Crystal record: Ca2N2Cl (C2/c)

This crystal was modelled from Ba2N2Br (C2/c) by replacing Br by Cl, then replacing Ba by Ca.

How was it computed?
We optimised the atoms and lattice with plane-wave PBEsol, keeping the symmetry. For comparison we relaxed it with the hybrid HSE06, the machine-learned potential PET-OMAD-S and r2SCAN.

Computing times, on virtual CPUs of a shared Intel Xeon server
Method | k-points | One run
PBEsol | 8×8×5 | 2.4 min on 1 CPU
r2SCAN | 8×8×5 | 1.7 min on 1 CPU
HISS | 8×8×5 | 86 s on 6 CPUs
HSE06 | 8×8×5 | 80 s on 6 CPUs
PET-OMAD-S | n/a | under 1 s on 1 CPU
One run is the wall time to compute the 10-atom cell from scratch, at fixed geometry with those k-points, plus any analysis of its bands, orbitals and charges, which differs between methods.

HSE06 tends to make a metal's bands too wide and its moments too large, so a GGA is often nearer to measurement. The density of states is a broadened average over interpolated bands, and can be 20% or more from the value at the Fermi level itself. A review of the runs doubts the band gap and density of states from HISS and HSE06, as a missing or small moment may come from starting with too little spin, or none.

Where are the atoms?
data_Ca2N2Cl
_symmetry_space_group_name_H-M 'C2/c'
_symmetry_Int_Tables_number 15
_cell_length_a 13.806
_cell_length_b 3.818
_cell_length_c 6.399
_cell_angle_alpha 90
_cell_angle_beta 103.41
_cell_angle_gamma 90
loop_
_atom_site_label
_atom_site_fract_x
_atom_site_fract_y
_atom_site_fract_z
N1 0.2204 0.3671 0.0273
Cl1 0 0.2511 0.25
Ca1 0.1499 0.1928 0.6569

What does the calculation predict?
Formation energy (eV/atom): PBEsol gives −1.322, HSE06 gives −1.171, PET-OMAD-S gives −1.327, r2SCAN gives −1.401
Volume per atom (Å³): PBEsol gives 16.40, HSE06 gives 17.07, PET-OMAD-S gives 16.49, r2SCAN gives 16.90
Bulk modulus (GPa): PBEsol gives 56, PET-OMAD-S gives 52, r2SCAN gives 56
Density of states at E_F (states/eV per atom): PBEsol gives 0.39, HSE06 gives 0.13, r2SCAN gives 0.31
Shear modulus (GPa): PBEsol gives 29, PET-OMAD-S gives 25, r2SCAN gives 31
Debye temperature from elasticity (K): PBEsol gives 410, PET-OMAD-S gives 381, r2SCAN gives 430

It has no band gap in PBEsol, and the states at the Fermi level are mainly N p. It has none in HISS or HSE06 either.

What is known of its stability?
At 0 K, PBEsol finds no imaginary vibration at the zone centre.